Relaxed structures: Al2PSb

Hydrostatic pressure was applied to Al2PSb. The atoms and the lattice relaxed at each pressure.

Al2PSb (R3m), relaxed in RPBE (VASP):
{"group": "R3m", "cell": {"a": 4.171, "c": 20.55}, "sites": [["Al", "3a", 0, 0, 0.5084], ["Al", "3a", 0, 0, 0.9924], ["P", "3a", 0, 0, 0.6253], ["Sb", "3a", 0, 0, 0.1239]]}

Al2PSb (R3m), relaxed in PBE+D3 (CP2K):
{"group": "R3m", "cell": {"a": 4.118, "c": 20.277}, "sites": [["Al", "3a", 0, 0, 0.5085], ["Al", "3a", 0, 0, 0.9922], ["P", "3a", 0, 0, 0.6255], ["Sb", "3a", 0, 0, 0.1237]]}

Al2PSb (R3m), at 0.5 GPa, relaxed in PBE (GPAW):
{"group": "R3m", "cell": {"a": 4.128, "c": 20.341}, "sites": [["Al", "3a", 0, 0, 0.0075], ["Al", "3a", 0, 0, 0.4917], ["P", "3a", 0, 0, 0.3745], ["Sb", "3a", 0, 0, 0.8763]]}

Al2PSb (R3m), at 0.5 GPa, relaxed in RPBE (VASP):
{"group": "R3m", "cell": {"a": 4.159, "c": 20.496}, "sites": [["Al", "3a", 0, 0, 0.0077], ["Al", "3a", 0, 0, 0.4915], ["P", "3a", 0, 0, 0.3746], ["Sb", "3a", 0, 0, 0.8762]]}

Al2PSb (R3m), at 0.5 GPa, relaxed in PBE+D3 (CP2K):
{"group": "R3m", "cell": {"a": 4.107, "c": 20.229}, "sites": [["Al", "3a", 0, 0, 0.5085], ["Al", "3a", 0, 0, 0.9922], ["P", "3a", 0, 0, 0.6256], ["Sb", "3a", 0, 0, 0.1237]]}

Al2PSb (R3m), at 1 GPa, relaxed in PBE (GPAW):
{"group": "R3m", "cell": {"a": 4.117, "c": 20.292}, "sites": [["Al", "3a", 0, 0, 0.0076], ["Al", "3a", 0, 0, 0.4917], ["P", "3a", 0, 0, 0.3744], ["Sb", "3a", 0, 0, 0.8763]]}

Al2PSb (R3m), at 1 GPa, relaxed in RPBE (VASP):
{"group": "R3m", "cell": {"a": 4.147, "c": 20.445}, "sites": [["Al", "3a", 0, 0, 0.0077], ["Al", "3a", 0, 0, 0.4915], ["P", "3a", 0, 0, 0.3746], ["Sb", "3a", 0, 0, 0.8763]]}

Al2PSb (R3m), at 1 GPa, relaxed in PBE+D3 (CP2K):
{"group": "R3m", "cell": {"a": 4.096, "c": 20.182}, "sites": [["Al", "3a", 0, 0, 0.5086], ["Al", "3a", 0, 0, 0.9921], ["P", "3a", 0, 0, 0.6257], ["Sb", "3a", 0, 0, 0.1236]]}

Al2PSb (R3m), at 2 GPa, relaxed in PBE (GPAW):
{"group": "R3m", "cell": {"a": 4.096, "c": 20.2}, "sites": [["Al", "3a", 0, 0, 0.5084], ["Al", "3a", 0, 0, 0.9924], ["P", "3a", 0, 0, 0.6257], ["Sb", "3a", 0, 0, 0.1235]]}

Al2PSb (R3m), at 2 GPa, relaxed in RPBE (VASP):
{"group": "R3m", "cell": {"a": 4.125, "c": 20.348}, "sites": [["Al", "3a", 0, 0, 0.5086], ["Al", "3a", 0, 0, 0.9922], ["P", "3a", 0, 0, 0.6256], ["Sb", "3a", 0, 0, 0.1236]]}

Al2PSb (R3m), at 2 GPa, relaxed in LAK (VASP):
{"group": "R3m", "cell": {"a": 4.109, "c": 20.293}, "sites": [["Al", "3a", 0, 0, 0.5088], ["Al", "3a", 0, 0, 0.9922], ["P", "3a", 0, 0, 0.6253], ["Sb", "3a", 0, 0, 0.1237]]}

Al2PSb (R3m), at 2 GPa, relaxed in PBE+D3 (CP2K):
{"group": "R3m", "cell": {"a": 4.075, "c": 20.092}, "sites": [["Al", "3a", 0, 0, 0.5087], ["Al", "3a", 0, 0, 0.992], ["P", "3a", 0, 0, 0.6258], ["Sb", "3a", 0, 0, 0.1234]]}
